Relaxed structures: FePt2Hg

One point defect at a time was put into FePt2Hg: Fe vacancy; Pt vacancy; Hg vacancy. The perfect cell has 32 atoms. Its lattice was held, and the atoms relaxed.

A neutral Fe vacancy in FePt2Hg (P4/mmm), 32-atom cell, spin-polarized, relaxed in PBE:
{"group": "I4/mmm", "cell": {"a": 8.144, "c": 15.541}, "sites": [["Fe", "2b", 0, 0, 0.5], ["Fe", "4c", 0, 0.5, 0], ["Fe", "8h", 0.2492, 0.2492, 0.5], ["Hg", "4d", 0, 0.5, 0.25], ["Hg", "4e", 0, 0, 0.2462], ["Hg", "8f", 0.25, 0.25, 0.25], ["Pt", "16n", 0, 0.2452, 0.105], ["Pt", "16n", 0, 0.2503, 0.3906]]}

A neutral Pt vacancy in FePt2Hg (P4/mmm), 32-atom cell, spin-polarized, relaxed in PBE:
{"group": "I4mm", "cell": {"a": 8.144, "c": 15.541}, "sites": [["Fe", "8d", 0, 0.2437, 0.7501], ["Fe", "8d", 0, 0.2524, 0.2479], ["Hg", "8d", 0, 0.247, 0.0054], ["Hg", "8d", 0, 0.2506, 0.4979], ["Pt", "2a", 0, 0, 0.3504], ["Pt", "2a", 0, 0, 0.6383], ["Pt", "2a", 0, 0, 0.8636], ["Pt", "4b", 0, 0.5, 0.1408], ["Pt", "4b", 0, 0.5, 0.3574], ["Pt", "8c", 0.249, 0.249, 0.1422], ["Pt", "8c", 0.2497, 0.2497, 0.3591]]}

A neutral Hg vacancy in FePt2Hg (P4/mmm), 32-atom cell, spin-polarized, relaxed in PBE:
{"group": "I4/mmm", "cell": {"a": 8.144, "c": 15.541}, "sites": [["Fe", "4d", 0, 0.5, 0.25], ["Fe", "4e", 0, 0, 0.2511], ["Fe", "8f", 0.25, 0.25, 0.25], ["Hg", "2b", 0, 0, 0.5], ["Hg", "4c", 0, 0.5, 0], ["Hg", "8h", 0.2225, 0.2225, 0], ["Pt", "16n", 0, 0.249, 0.1426], ["Pt", "16n", 0, 0.2497, 0.361]]}
